Relaxed structures: Co2PdNi6

One point defect at a time was put into Co2PdNi6: Pd-on-Ni antisite (next to 3 Co and 9 Ni); Co-on-Pd antisite. The perfect cell has 36 atoms. Its lattice was held, and the atoms relaxed.

A neutral Pd-on-Ni antisite (next to 3 Co and 9 Ni) in Co2PdNi6 (C2/m), 36-atom cell, spin-polarized, relaxed in r2SCAN:
36
Lattice="0 -7.0381 0 7.9321 0 0.015 -2.3586 3.5191 7.1593" pbc="T T T"
Pd 3.969 -5.274 0.007
Pd 3.969 -1.764 0.007
Pd -0.003 0 0.01
Ni 2.38 0 0.8
Ni 6.329 -5.277 0.87
Ni 2.363 -3.519 0.851
Ni 6.329 -1.761 0.87
Co 0.829 -5.236 1.64
Co 0.829 -1.802 1.64
Co 4.817 -3.519 1.677
Co 4.797 0 1.685
Ni 3.209 -5.237 2.421
Ni 7.131 -3.519 2.435
Ni 3.209 -1.801 2.421
Ni 7.098 0 2.432
Ni 5.556 -5.273 3.219
Ni 1.58 -3.519 3.209
Ni 5.556 -1.765 3.219
Pd 1.599 0 3.206
Ni 4.006 -3.519 3.972
Ni -0.005 -1.794 3.971
Ni 4.036 0 3.981
Ni -0.005 1.794 3.971
Ni 6.371 0 4.747
Ni 6.363 -3.519 4.759
Ni 2.418 -1.808 4.768
Ni 2.418 1.808 4.768
Co 0.766 -3.519 5.497
Co 4.732 -1.768 5.503
Co 0.733 0 5.545
Co 4.732 1.768 5.503
Ni 3.211 -3.519 6.333
Ni -0.766 -1.762 6.309
Ni 3.198 0 6.3
Ni -0.766 1.762 6.309
Pd 5.558 0 7.153

A neutral Pd-on-Ni antisite (next to 3 Co and 9 Ni) in Co2PdNi6 (C2/m), 36-atom cell, spin-polarized, relaxed in PBEsol:
36
Lattice="0 -7.0057 0 7.8885 0 -0.0044 -2.3631 3.5028 7.1139" pbc="T T T"
Pd 3.948 -5.251 0
Pd 3.948 -1.754 0
Pd 0 0 0.008
Ni 6.299 -5.252 0.841
Ni 2.351 -3.503 0.836
Ni 6.299 -1.753 0.841
Ni 2.368 0 0.793
Co 0.812 -5.213 1.628
Co 0.812 -1.792 1.628
Co 4.782 -3.503 1.655
Co 4.762 0 1.661
Ni 3.183 -5.218 2.395
Ni -0.795 -3.503 2.401
Ni 3.183 -1.788 2.395
Ni 7.059 0 2.392
Ni 5.517 -5.249 3.172
Ni 1.567 -3.503 3.174
Ni 5.517 -1.756 3.172
Pd 1.582 0 3.176
Ni 3.966 -3.503 3.938
Ni -0.016 -1.782 3.949
Ni 3.998 0 3.95
Ni -0.016 1.782 3.949
Ni 6.308 -3.503 4.71
Ni 2.388 -1.795 4.731
Ni 6.321 0 4.7
Ni 2.388 1.795 4.731
Co 4.7 -1.758 5.449
Co 4.7 1.758 5.449
Co 0.752 -3.503 5.456
Co 0.726 0 5.504
Ni 3.178 -3.503 6.283
Ni -0.779 -1.753 6.271
Ni 3.164 0 6.254
Ni -0.779 1.753 6.271
Pd 5.513 0 7.089

A neutral Co-on-Pd antisite in Co2PdNi6 (C2/m), 36-atom cell, spin-polarized, relaxed in r2SCAN:
{"group": "C2/m", "cell": {"a": 15.076, "b": 7.038, "c": 7.932, "beta": 108.13}, "sites": [["Co", "2a", 0, 0, 0], ["Co", "4i", 0.1157, 0.5, 0.6746], ["Co", "4i", 0.1178, 0, 0.6775], ["Co", "8j", 0.1141, 0.2434, 0.1711], ["Ni", "4i", 0.0576, 0, 0.3262], ["Ni", "4i", 0.0594, 0.5, 0.3337], ["Ni", "4i", 0.1679, 0, 0.0017], ["Ni", "4i", 0.1683, 0.5, 0], ["Ni", "4i", 0.2219, 0.5, 0.3308], ["Ni", "4i", 0.224, 0, 0.3332], ["Ni", "8j", 0.058, 0.2421, 0.8375], ["Ni", "8j", 0.1694, 0.2485, 0.5002], ["Ni", "8j", 0.2237, 0.249, 0.8331], ["Pd", "2b", 0, 0.5, 0], ["Pd", "4h", 0, 0.2471, 0.5]]}

A neutral Co-on-Pd antisite in Co2PdNi6 (C2/m), 36-atom cell, spin-polarized, relaxed in PBEsol:
{"group": "C2/m", "cell": {"a": 14.992, "b": 7.006, "c": 7.888, "beta": 108.41}, "sites": [["Co", "2a", 0, 0, 0], ["Co", "4i", 0.1164, 0.5, 0.6743], ["Co", "4i", 0.118, 0, 0.6761], ["Co", "8j", 0.1141, 0.2442, 0.1705], ["Ni", "4i", 0.0572, 0, 0.326], ["Ni", "4i", 0.0591, 0.5, 0.334], ["Ni", "4i", 0.1666, 0, 0.0009], ["Ni", "4i", 0.1685, 0.5, 0.9999], ["Ni", "4i", 0.2221, 0.5, 0.3309], ["Ni", "4i", 0.2232, 0, 0.3332], ["Ni", "8j", 0.0577, 0.2434, 0.8374], ["Ni", "8j", 0.1689, 0.2491, 0.5006], ["Ni", "8j", 0.2234, 0.2503, 0.8333], ["Pd", "2b", 0, 0.5, 0], ["Pd", "4h", 0, 0.2478, 0.5]]}
